Relaxed structures: SnPt2O6

One point defect at a time was put into a sheet of SnPt2O6: O vacancy (next to 3 Pt); O vacancy (next to 1 Pt and 2 Sn); Pt vacancy. The perfect cell has 27 atoms. Its lattice was held, and the atoms relaxed.

A sheet of SnPt2O6, relaxed in r2SCAN:
27
Lattice="7.0997 6.17 0 -8.8845 3.0886 0 0 0 14.9656" pbc="T T F"
O 0.639 1.724 6.496
O -2.437 2.731 6.528
O -5.327 3.774 6.539
O 2.962 3.772 6.539
O 0.044 4.81 6.496
O -3.032 5.817 6.528
O 5.258 5.815 6.528
O 2.367 6.858 6.539
O -0.551 7.896 6.496
Sn 0 0 7.483
Pt -5.907 2.062 7.475
Sn -0.595 3.086 7.483
Pt -3.572 4.113 7.491
Pt 4.717 4.11 7.491
Pt -6.502 5.148 7.475
Pt 1.788 5.146 7.475
Sn -1.19 6.172 7.483
Pt 4.122 7.196 7.491
O -4.152 2.4 8.426
O -7.042 3.444 8.437
O 1.247 3.441 8.437
O -4.747 5.487 8.426
O 3.543 5.484 8.426
O 0.652 6.528 8.437
O -1.233 1.363 8.47
O -1.828 4.449 8.47
O -2.423 7.535 8.47

A sheet of SnPt2O6, relaxed in PBEsol:
27
Lattice="7.1047 6.1721 0 -8.8899 3.0888 0 0 0 14.9656" pbc="T T F"
O 0.658 1.728 6.489
O -2.455 2.728 6.529
O -5.331 3.775 6.546
O 2.964 3.773 6.546
O 0.063 4.815 6.489
O -3.05 5.815 6.529
O 5.245 5.814 6.529
O 2.369 6.86 6.546
O -0.532 7.902 6.489
Sn 0 0 7.483
Pt -5.909 2.063 7.474
Sn -0.595 3.087 7.483
Pt -3.576 4.113 7.491
Pt 4.719 4.111 7.491
Pt -6.504 5.15 7.474
Pt 1.791 5.148 7.474
Sn -1.19 6.174 7.483
Pt 4.123 7.198 7.491
O -4.154 2.401 8.42
O -7.03 3.447 8.436
O 1.265 3.445 8.436
O -4.749 5.488 8.42
O 3.546 5.486 8.42
O 0.67 6.532 8.436
O -1.253 1.359 8.476
O -1.848 4.446 8.476
O -2.443 7.533 8.476

A sheet of SnPt2O6, relaxed in HSE06:
27
Lattice="7.0709 6.1382 0 -8.846 3.0698 0 0 0 14.9656" pbc="T T F"
O 0.642 1.715 6.51
O -2.428 2.715 6.542
O 0.05 4.785 6.51
O -3.02 5.785 6.542
O 5.235 5.784 6.542
O -0.541 7.854 6.51
O -5.305 3.752 6.555
O 2.949 3.752 6.555
O 2.358 6.821 6.555
Sn 0 0 7.483
Pt -5.879 2.05 7.476
Sn -0.592 3.069 7.483
Pt -3.558 4.089 7.49
Pt 4.696 4.089 7.49
Pt -6.471 5.119 7.476
Pt 1.783 5.119 7.476
Sn -1.183 6.139 7.483
Pt 4.104 7.158 7.49
O -4.133 2.387 8.41
O -7.01 3.424 8.423
O 1.245 3.423 8.423
O -4.724 5.456 8.41
O 3.53 5.456 8.41
O 0.653 6.493 8.423
O -1.234 1.354 8.455
O -1.825 4.423 8.455
O -2.417 7.493 8.455

A neutral O vacancy (next to 3 Pt) in a sheet of SnPt2O6, 27-atom cell, relaxed in r2SCAN:
26
Lattice="7.0997 6.17 0 -8.8845 3.0886 0 0 0 14.9656" pbc="T T F"
O 0.051 4.811 6.448
O 0.673 1.691 6.504
O -2.48 2.721 6.531
O -3.076 5.81 6.531
O 5.243 5.812 6.547
O -0.532 7.939 6.504
O 2.979 3.752 6.555
O 2.376 6.883 6.555
Sn -0.599 3.078 7.422
Sn -1.196 6.178 7.422
Pt -5.878 2.134 7.505
Sn -8.88 3.089 7.495
Pt -3.654 4.097 7.513
Pt 4.712 4.109 7.512
Pt -6.448 5.092 7.505
Pt 1.788 5.146 7.452
Pt 4.117 7.196 7.512
O 1.236 3.454 8.4
O -1.819 4.451 8.416
O 3.526 5.481 8.443
O 0.646 6.512 8.4
O -1.221 1.376 8.464
O -4.155 2.407 8.464
O -7.013 3.449 8.482
O -4.747 5.479 8.464
O -2.407 7.528 8.464

A neutral O vacancy (next to 3 Pt) in a sheet of SnPt2O6, 27-atom cell, relaxed in PBEsol:
26
Lattice="7.1047 6.1721 0 -8.8899 3.0888 0 0 0 14.9656" pbc="T T F"
O 0.072 4.817 6.441
O 0.698 1.693 6.5
O -2.503 2.721 6.531
O -3.097 5.805 6.531
O 5.231 5.811 6.546
O -0.508 7.949 6.5
O 2.98 3.75 6.563
O 2.375 6.887 6.563
Sn -0.598 3.079 7.421
Sn -1.196 6.18 7.421
Pt -5.879 2.138 7.508
Sn -8.886 3.09 7.495
Pt -3.658 4.097 7.516
Pt 4.713 4.109 7.511
Pt -6.449 5.091 7.508
Pt 1.791 5.148 7.452
Pt 4.117 7.198 7.511
O 1.251 3.461 8.4
O -1.841 4.448 8.419
O 3.53 5.483 8.436
O 0.663 6.513 8.4
O -1.242 1.374 8.468
O -4.156 2.407 8.459
O -7 3.453 8.486
O -4.749 5.482 8.459
O -2.427 7.524 8.468

A neutral O vacancy (next to 3 Pt) in a sheet of SnPt2O6, 27-atom cell, relaxed in HSE06:
26
Lattice="7.0709 6.1382 0 -8.846 3.0698 0 0 0 14.9656" pbc="T T F"
O 0.674 1.682 6.518
O -2.471 2.704 6.544
O 0.057 4.786 6.465
O -3.064 5.779 6.544
O -0.524 7.897 6.518
O 2.967 3.734 6.57
O 5.22 5.781 6.563
O 2.367 6.845 6.57
Sn -0.596 3.061 7.421
Sn -1.191 6.145 7.421
Pt -5.851 2.118 7.508
Sn -8.841 3.071 7.497
Pt -3.637 4.074 7.513
Pt 4.691 4.087 7.511
Pt -6.42 5.067 7.508
Pt 1.785 5.119 7.455
Pt 4.099 7.157 7.511
O 1.234 3.429 8.387
O -1.819 4.424 8.401
O 3.515 5.453 8.428
O 0.646 6.483 8.387
O -1.221 1.367 8.451
O -4.135 2.392 8.45
O -6.981 3.429 8.47
O -4.724 5.45 8.45
O -2.4 7.485 8.451

A neutral O vacancy (next to 1 Pt and 2 Sn) in a sheet of SnPt2O6, 27-atom cell, relaxed in r2SCAN:
26
Lattice="7.0997 6.17 0 -8.8845 3.0886 0 0 0 14.9656" pbc="T T F"
O -2.416 2.709 6.509
O 0.064 4.803 6.469
O -3.03 5.818 6.509
O 5.269 5.843 6.509
O 2.386 6.862 6.549
O -0.535 7.91 6.469
O 2.926 3.734 6.576
O -5.375 3.796 6.576
Pt -2.963 1.029 7.488
Pt 2.237 2.032 7.477
Pt -5.907 2.064 7.484
Sn -8.861 3.083 7.49
Sn -0.575 3.1 7.49
Pt -3.579 4.126 7.485
Pt 1.788 5.145 7.484
Sn -1.19 6.172 7.465
Pt -4.169 7.184 7.485
O -1.208 1.368 8.443
O -4.147 2.407 8.427
O -1.816 4.447 8.444
O 3.55 5.481 8.427
O 0.639 6.525 8.427
O -2.412 7.541 8.444
O -7.078 3.38 8.483
O 1.19 3.487 8.483
O -4.625 5.51 8.468

A neutral O vacancy (next to 1 Pt and 2 Sn) in a sheet of SnPt2O6, 27-atom cell, relaxed in PBEsol:
26
Lattice="7.1047 6.1721 0 -8.8899 3.0888 0 0 0 14.9656" pbc="T T F"
O -2.446 2.708 6.511
O 0.091 4.807 6.461
O -3.05 5.815 6.509
O 5.245 5.836 6.511
O -0.509 7.919 6.461
O 2.929 3.734 6.585
O -5.378 3.798 6.585
O 2.384 6.863 6.555
Pt 2.256 2.036 7.49
Pt -5.908 2.064 7.485
Sn -8.861 3.101 7.48
Sn -0.563 3.087 7.48
Pt -3.58 4.122 7.484
Pt 4.719 4.102 7.484
Pt 1.792 5.147 7.485
Sn -1.189 6.174 7.459
Pt 4.135 7.2 7.49
O -4.148 2.407 8.424
O -1.828 4.438 8.44
O 3.554 5.483 8.424
O 0.657 6.53 8.426
O -2.427 7.548 8.44
O -1.246 1.361 8.461
O -7.06 3.383 8.488
O 1.213 3.494 8.488
O -4.641 5.509 8.453

A neutral O vacancy (next to 1 Pt and 2 Sn) in a sheet of SnPt2O6, 27-atom cell, relaxed in HSE06:
26
Lattice="7.0709 6.1382 0 -8.846 3.0698 0 0 0 14.9656" pbc="T T F"
O -2.395 2.692 6.523
O 0.065 4.773 6.481
O -3.016 5.785 6.523
O 5.257 5.818 6.523
O -0.532 7.87 6.481
O 2.917 3.718 6.591
O -5.348 3.772 6.591
O 2.379 6.825 6.564
Pt -2.95 1.023 7.484
Pt 2.223 2.02 7.471
Pt -5.88 2.053 7.48
Sn -0.587 3.1 7.507
Pt -3.566 4.106 7.485
Pt 1.784 5.116 7.48
Sn -1.184 6.139 7.462
Pt -4.151 7.14 7.485
Sn -1.759 9.181 7.507
O -1.19 1.362 8.418
O -4.129 2.391 8.409
O -1.819 4.433 8.443
O 3.535 5.453 8.409
O 0.637 6.49 8.408
O -2.408 7.486 8.443
O -7.055 3.361 8.461
O 1.18 3.464 8.461
O -4.578 5.484 8.47

A neutral Pt vacancy in a sheet of SnPt2O6, 27-atom cell, spin-polarized, relaxed in r2SCAN:
26
Lattice="7.0997 6.17 0 -8.8845 3.0886 0 0 0 14.9656" pbc="T T F"
O 0.085 4.799 6.437
O -3.072 5.81 6.434
O -0.517 7.922 6.437
O 0.479 1.693 6.495
O -5.205 3.539 6.466
O 2.988 4.036 6.466
O -2.459 2.708 6.589
O 5.229 5.828 6.589
O 2.4 6.864 6.611
Sn -1.187 6.173 7.376
Sn 0.056 0.048 7.506
Pt -5.913 2.093 7.47
Sn -0.525 3.062 7.506
Pt -3.602 4.117 7.458
Pt 4.691 4.095 7.458
Pt 1.793 5.115 7.47
Pt 4.127 7.197 7.56
O -1.847 4.485 8.379
O -4.572 5.521 8.405
O 0.629 6.523 8.373
O -2.427 7.495 8.379
O -1.258 1.358 8.546
O -4.159 2.432 8.476
O 3.548 5.452 8.476
O -7.068 3.069 8.598
O 1.084 3.779 8.598

A neutral Pt vacancy in a sheet of SnPt2O6, 27-atom cell, spin-polarized, relaxed in PBEsol:
26
Lattice="7.1047 6.1721 0 -8.8899 3.0888 0 0 0 14.9656" pbc="T T F"
O 0.106 4.802 6.426
O -3.101 5.806 6.427
O -0.497 7.93 6.426
O 0.486 1.695 6.474
O -5.193 3.537 6.476
O 3.004 4.045 6.476
O -2.477 2.701 6.592
O 5.214 5.831 6.592
O 2.4 6.866 6.617
Sn -1.19 6.174 7.369
Sn 0.055 0.05 7.5
Pt -5.915 2.089 7.472
Sn -0.526 3.061 7.5
Pt -3.614 4.12 7.458
Pt 4.686 4.091 7.458
Pt 1.795 5.121 7.472
Pt 4.126 7.199 7.564
O -1.863 4.487 8.377
O -4.525 5.531 8.425
O 0.635 6.526 8.374
O -2.442 7.49 8.377
O -1.269 1.356 8.549
O -4.162 2.431 8.477
O 3.549 5.455 8.477
O -7.07 3.063 8.6
O 1.085 3.788 8.6
